Relaxed structures: BiSbSeTe2

In a sheet of BiSbSeTe2, one Bi atom in 4 was replaced by Mg, Ti or Pb. All runs used one cell of 20 atoms, in which the atoms and the in-plane lattice relaxed.

A sheet of BiSbSeTe2, relaxed in PBE (VASP):
20
Lattice="0 -8.5631 0 7.4313 4.2816 0 0 0 20.1491" pbc="T T F"
Te 2.538 -4.282 6.484
Te 6.134 -2.141 6.471
Te 2.538 0 6.484
Te 6.134 2.141 6.471
Sb 3.738 -2.141 8.191
Sb 3.738 2.141 8.191
Bi 7.421 -4.282 8.276
Bi 7.421 0 8.276
Se 4.94 -4.282 10.049
Se 4.94 0 10.049
Se 1.25 -6.422 10.1
Se 1.25 -2.141 10.1
Bi 6.201 -2.141 11.873
Bi 6.201 2.141 11.873
Sb 2.453 -4.282 11.959
Sb 2.453 0 11.959
Te 3.652 -6.422 13.665
Te 0.056 -4.282 13.679
Te 3.652 -2.141 13.665
Te 0.056 0 13.679

Mg substituting for Bi in a sheet of BiSbSeTe2, 1 in 4, relaxed in PBE (VASP):
20
Lattice="0 -8.4777 0 7.3993 4.2389 0 0 0 20.1491" pbc="T T F"
Te 2.532 0 6.469
Te 2.39 -4.239 6.617
Te 6.164 -2.007 6.593
Te 6.164 2.007 6.593
Sb 3.737 -6.332 8.161
Bi 7.355 -4.239 8.184
Sb 3.737 -2.146 8.161
Mg 7.388 0 8.421
Se 4.895 -4.239 10.033
Se 5.039 0 10.002
Se 1.194 -6.205 10.061
Se 1.194 -2.272 10.061
Sb 2.396 -4.239 11.851
Bi 6.185 -2.091 11.862
Bi 6.185 2.091 11.862
Sb 2.46 0 11.952
Te 3.624 -6.385 13.633
Te 3.624 -2.093 13.633
Te 0.077 -4.239 13.686
Te 0.097 0 13.658

Ti substituting for Bi in a sheet of BiSbSeTe2, 1 in 4, spin-polarized, relaxed in PBE (VASP):
20
Lattice="0 -8.5573 0 7.4079 4.2786 0 0 0 20.1491" pbc="T T F"
Te 2.538 0 6.488
Te 2.272 -4.279 6.699
Te 6.254 -1.924 6.676
Te 6.254 1.924 6.676
Sb 3.734 -6.398 8.153
Bi 7.372 -4.279 8.203
Sb 3.734 -2.159 8.153
Ti 7.404 0 8.56
Se 1.138 -6.174 9.941
Se 1.138 -2.383 9.941
Se 5.168 0 9.9
Se 4.921 -4.279 10.046
Sb 2.407 -4.279 11.849
Bi 6.184 -2.113 11.8
Bi 6.184 2.113 11.8
Sb 2.446 0 12.084
Te 3.644 -6.415 13.617
Te 0.058 -4.279 13.644
Te 3.644 -2.143 13.617
Te 0.029 0 13.645

Pb substituting for Bi in a sheet of BiSbSeTe2, 1 in 4, spin-polarized, relaxed in PBE (VASP):
20
Lattice="0 -8.5823 0 7.4282 4.2911 0 0 0 20.1491" pbc="T T F"
Te 2.601 -4.291 6.473
Te 6.114 -2.188 6.465
Te 2.547 0 6.489
Te 6.114 2.188 6.465
Sb 3.75 -2.154 8.184
Sb 3.75 2.154 8.184
Pb 0.006 -4.291 8.256
Bi 7.414 -4.291 8.264
Se 1.257 -6.45 10.131
Se 4.933 -4.291 10.055
Se 1.257 -2.132 10.131
Se 4.927 0 10.061
Sb 2.44 -4.291 11.945
Bi 6.189 -2.142 11.882
Sb 2.447 0 11.95
Bi 6.189 2.142 11.882
Te 3.638 -6.418 13.659
Te 0.055 -4.291 13.683
Te 3.638 -2.164 13.659
Te 0.039 0 13.673
